Ir3CoAl6 (P3m1)

Ir3CoAl6 was derived from Ru3CoAl6 (P3m1; itself made from CoCu3Al6 by substitution) by replacing Ru by Ir.

How was it computed?
We optimised the atoms and lattice with plane-wave PBEsol in Quantum ESPRESSO, keeping the symmetry. For comparison we relaxed it with the machine-learned potential PET-OMat-S.

Computing times, on virtual CPUs of a shared server
Method | k-points | One run
PBEsol (Quantum ESPRESSO) | 9×9×3 | 1.8 min on 6 CPUs
r2SCAN (VASP) | 9×9×3 | not given
PET-OMat-S | n/a | under 1 s on 1 CPU
One run is the wall time to compute the 10-atom cell from scratch, at fixed geometry with those k-points, plus any analysis of its bands, orbitals and charges, which differs between methods.

The density of states is a broadened average over interpolated bands, and can be 20% or more from the value at the Fermi level itself. The properties listed below are for a state with no moment on Co.

Where are the atoms?
The crystal is trigonal (P3m1). Its primitive cell in extended XYZ format, in Å:
10
Lattice="3.5774 0 -2.0654 -3.5774 0 -2.0654 0 10.1176 0" pbc="T T T"
Al 0 8.226 0
Al 0 3.289 0
Al 1.192 6.838 -2.065
Al 1.192 1.829 -2.065
Al -1.192 10.103 -2.065
Al -1.192 5.151 -2.065
Co 0 5.77 0
Ir 0 0.801 0
Ir 1.192 9.288 -2.065
Ir 1.192 4.35 -2.065

What does the calculation predict?
Formation energy (eV/atom): PBEsol gives −0.657, PET-OMat-S gives −0.696
Volume per atom (Å³): PBEsol gives 14.95, PET-OMat-S gives 15.35
Bulk modulus (GPa): PET-OMat-S gives 158
Density of states at E_F (states/eV per atom): PBEsol gives 0.58

It has no band gap in PBEsol.

What is known of its stability?
At 0 K, PET-OMat-S finds no imaginary vibration in a supercell of 40 atoms.